Relaxed structures: YLuSi2O7

A uniaxial stress strained YLuSi2O7 along [001]. Positive strain is tensile. Indices refer to the conventional cell of the ordered crystal (C2). The atoms and the rest of the lattice relaxed, so that the only stress is the imposed one.

YLuSi2O7 (C2), +1% uniaxial strain along [001], relaxed in PBEsol (VASP):
{"group": "C2", "cell": {"a": 6.764, "b": 8.815, "c": 4.773, "beta": 101.92}, "sites": [["Lu", "2a", 0, 0.3105, 0], ["O", "2b", 0, 0.9835, 0.5], ["O", "4c", 0.1148, 0.5011, 0.2833], ["O", "4c", 0.2283, 0.1542, 0.2229], ["O", "4c", 0.2456, 0.8497, 0.2173], ["Si", "4c", 0.2213, 0.9995, 0.4125], ["Y", "2a", 0, 0.6972, 0]]}

YLuSi2O7 (C2), +2% uniaxial strain along [001], relaxed in PBEsol (VASP):
{"group": "C2", "cell": {"a": 6.748, "b": 8.78, "c": 4.821, "beta": 101.97}, "sites": [["Lu", "2a", 0, 0.3105, 0], ["O", "2b", 0, 0.9838, 0.5], ["O", "4c", 0.1147, 0.5011, 0.2842], ["O", "4c", 0.2287, 0.1543, 0.2234], ["O", "4c", 0.2459, 0.8494, 0.2181], ["Si", "4c", 0.2218, 0.9995, 0.4131], ["Y", "2a", 0, 0.697, 0]]}
